Relaxed structures: GeSi5

In GeSi5 at 1 GPa, every Si atom was replaced by Sn or Pb. Each began in the structure of GeSi5, and the atoms and the lattice relaxed at 1 GPa within its symmetry.

GeSn5 (I-4m2), at 1 GPa, relaxed in PBEsol (VASP):
{"group": "I-4m2", "cell": {"a": 4.491, "c": 19.081}, "sites": [["Ge", "2b", 0, 0, 0.5], ["Sn", "2c", 0, 0.5, 0.25], ["Sn", "4e", 0, 0, 0.1632], ["Sn", "4f", 0, 0.5, 0.5762]]}

GePb5 (I-4m2), at 1 GPa, relaxed in PBEsol (VASP):
{"group": "I-4m2", "cell": {"a": 4.666, "c": 20.274}, "sites": [["Ge", "2b", 0, 0, 0.5], ["Pb", "2c", 0, 0.5, 0.25], ["Pb", "4e", 0, 0, 0.1619], ["Pb", "4f", 0, 0.5, 0.5731]]}
